Computed properties of Mg2Ta2IBr7 (Cm)

This crystal was built from MgVI4 (P2/m) by replacing 87.5% of the I by Br in an ordered pattern, then replacing V by Ta.

Method
The geometry is from r2SCAN+D3(BJ) (our DFT code, 500 eV cutoff) under symmetry constraints. Values from rVV10 (our DFT code), the hybrid HSE06+D3(BJ) (our DFT code) and BEEF-vdW (VASP) follow a separate relaxation.

Computing times, on virtual CPUs of a shared AMD EPYC server
Method | k-points | One run
r2SCAN+D3(BJ) (our DFT code) | 5×5×5 | 2.3 min on 1 CPU
r2SCAN+D3(BJ) (VASP) | 5×5×5 | not given
rVV10 (our DFT code) | 5×5×5 | 92 s on 1 CPU
BEEF-vdW (VASP) | 5×5×5 | not given
r2SCAN (our DFT code) | 5×5×5 | 81 s on 1 CPU
HISS (our DFT code) | 3×3×3 | 80 s on 2 CPUs
HSE06+D3(BJ) (our DFT code) | 5×5×5 | 2 min on 6 CPUs
One run is the wall time to compute the 12-atom cell from scratch, at fixed geometry with those k-points, plus any analysis of its bands, orbitals and charges, which differs between methods.

The formation energy's elemental references include the Br2 molecule and the I2 molecule. HSE06+D3(BJ) (our DFT code): In tests on layered crystals, this functional made a layer's own lattice about 1% too small, and put the layers about 3% too close. HSE06+D3(BJ) tends to make a metal's bands too wide and its moments too large, so a GGA is often nearer to measurement. BEEF-vdW is a GGA with nonlocal correlation for dispersion forces, fitted with surface chemistry in mind. The density of states is a broadened average over interpolated bands, and can be 20% or more from the value at the Fermi level itself.

Structure
The crystal is monoclinic (Cm). Its primitive cell in extended XYZ format, in Å:
12
Lattice="0.1057 3.5974 6.3466 0.1057 -3.5974 6.3466 6.9462 -3.5974 0.221" pbc="T T T"
Mg 0.219 -3.597 6.391
Mg 6.885 -3.597 6.603
Ta 3.586 -1.326 6.453
Ta 3.586 1.326 6.453
Br 2.112 0 4.743
Br 4.603 -3.597 7.929
Br 5.022 0 8.219
Br 1.335 -1.716 7.864
Br 1.335 1.716 7.864
Br 5.845 -5.487 5.078
Br 5.845 -1.708 5.078
I 2.574 -3.597 4.811

Properties
Formation energy (eV/atom): r2SCAN+D3(BJ) gives −1.157, rVV10 gives −1.079, HSE06+D3(BJ) gives −1.123
Volume per atom (Å³): r2SCAN+D3(BJ) gives 26.42, rVV10 gives 27.07, HSE06+D3(BJ) gives 25.15, BEEF-vdW gives 29.25
Density of states within 0.4 eV of E_F (states/eV per atom): r2SCAN+D3(BJ) gives 0.41, rVV10 gives 0.40, BEEF-vdW gives 0.40

It has no band gap in r2SCAN+D3(BJ), and the states at the Fermi level are mainly Ta d.